Crystal record: RuRhAl2 (P3m1)

RuRhAl2 was modelled from IrRhAl2 (P3m1; itself made from Rh by substitution) by replacing Ir by Ru.

How was it computed?
The DFT code relaxed the cell in PBEsol, with the DFT code's soft PAW datasets, plane waves to 420 eV, Gaussian smearing of 0.1 eV. A copy was also relaxed with the machine-learned potential PET-OMat-S.

Computing times, on virtual CPUs of a shared Intel Xeon (Granite Rapids) server
Method | k-points | One run
PBEsol | 15×15×5 | 45 s on 1 CPU
PET-OMat-S | n/a | under 1 s on 1 CPU
One run is the wall time to compute the 4-atom cell from scratch, at fixed geometry with those k-points, plus any analysis of its bands, orbitals and charges, which differs between methods.

The plasma energy is the unscreened one, from the bands' slopes on the Fermi surface, which was sampled on a fine grid of its own, and not on the k-mesh. It is not the plasmon's energy, which is shifted by transitions between bands. Among metals that have been measured, Drude fits to optical data mostly come within 10% of such values for simple and noble metals. They are up to about 40% lower for transition metals and their compounds, and lower still for strongly correlated ones. The mean over directions is a root mean square. The resistivity is only the part that phonons cause in a perfect, ordered crystal, by the Boltzmann equation with harmonic phonons and no thermal expansion. In tests, half of 39 compounds measured 1.2 to 2 times PBEsol's, in part from their defects. A third measured more, carbides often several times as much, and a few somewhat less. The mean over directions is the inverse of the mean conductivity, and is near a polycrystal's value.

Where are the atoms?
The crystal is trigonal (P3m1). Its primitive cell in extended XYZ format, in Å:
4
Lattice="2.7906 0 0 -1.3953 2.4167 0 0 0 8.39" pbc="T T T"
Al 0 0 4.068
Al 1.395 0.806 6.4
Rh 0 1.611 2.132
Ru 0 0 8.376

What is known of its stability?
At 0 K, PBEsol finds no imaginary vibration in a supercell of 128 atoms.

What does the calculation predict?
Method | Formation energy (eV/atom) | Volume per atom (Å³) | Resistivity from phonons at 300 K (mean over directions), in μΩ cm | Drude plasma energy (mean over directions), in eV
PBEsol | −0.234 | 14.15 | 40.5 | 4.05
PET-OMat-S | −0.249 | 14.55 | n/a | n/a

It has no band gap in PBEsol, and the states at the Fermi level are mainly Ru d and Rh d.